Computed properties of Hf2N2ClBr (R3m)

The starting structure is that of ZrNCl (R-3m), with Zr replaced by Hf and half of the Cl replaced by Br in one ordered arrangement.

The geometry is from PBE+D3(BJ) (VASP, 520 eV cutoff) under symmetry constraints. Single-point runs followed with the hybrid HSE03 (VASP). Values from the machine-learned potential PET-OMat-S+D3(BJ) follow a separate relaxation.

Computing times, on virtual CPUs of a shared server
Method | k-points | One run
PBE+D3(BJ) (VASP) | 8×8×8 | 1.8 min on 1 CPU
r2SCAN+rVV10 (VASP) | 8×8×8 | 7.4 min on 1 CPU
HSE03 (VASP) | 4×4×4 | 8.9 min on 4 CPUs
PET-OMat-S+D3(BJ) | n/a | under 1 s on 1 CPU
One run is the wall time to compute the 6-atom cell from scratch, at fixed geometry with those k-points, plus any analysis of its bands, orbitals and charges, which differs between methods.

The HSE03 k-mesh misses a band edge, which was reached by a step of 0.54 eV along the PBE+D3(BJ) bands. The formation energy's elemental references include the Br2 molecule. In PBE+D3(BJ), the conduction edge lies off the points of symmetry and was only roughly located, which at times puts the electron mass 10% or more off.

The crystal is trigonal (R3m). Its primitive cell in POSCAR format:
Hf2N2ClBr
1.0
1.7911 3.1023 0
-1.7911 3.1023 0
0 -2.0682 9.4602
N Cl Br Hf
2 1 1 2
Direct
0.1958 0.1958 0.5875
0.802 0.802 0.4059
0.39 0.39 0.1699
0.6142 0.6142 0.8427
0.12 0.12 0.3601
0.878 0.878 0.6339

Property | Method and value
Band gap (eV) | PBE+D3(BJ) gives 2.00, HSE03 gives 2.78
Formation energy (eV/atom) | PBE+D3(BJ) gives −1.931, PET-OMat-S+D3(BJ) gives −2.020
Volume per atom (Å³) | PBE+D3(BJ) gives 17.52, PET-OMat-S+D3(BJ) gives 17.52
Bulk modulus (GPa) | PBE+D3(BJ) gives 56, PET-OMat-S+D3(BJ) gives 48
Harmonic-mean electron mass (m_e) | PBE+D3(BJ) gives 0.960
Harmonic-mean hole mass (m_e) | PBE+D3(BJ) gives 1.10

In PBE+D3(BJ) the gap is indirect; the conduction edge is mainly Hf d.

At 0 K, local-orbital LDA in the program SIESTA finds no imaginary vibration at the zone centre.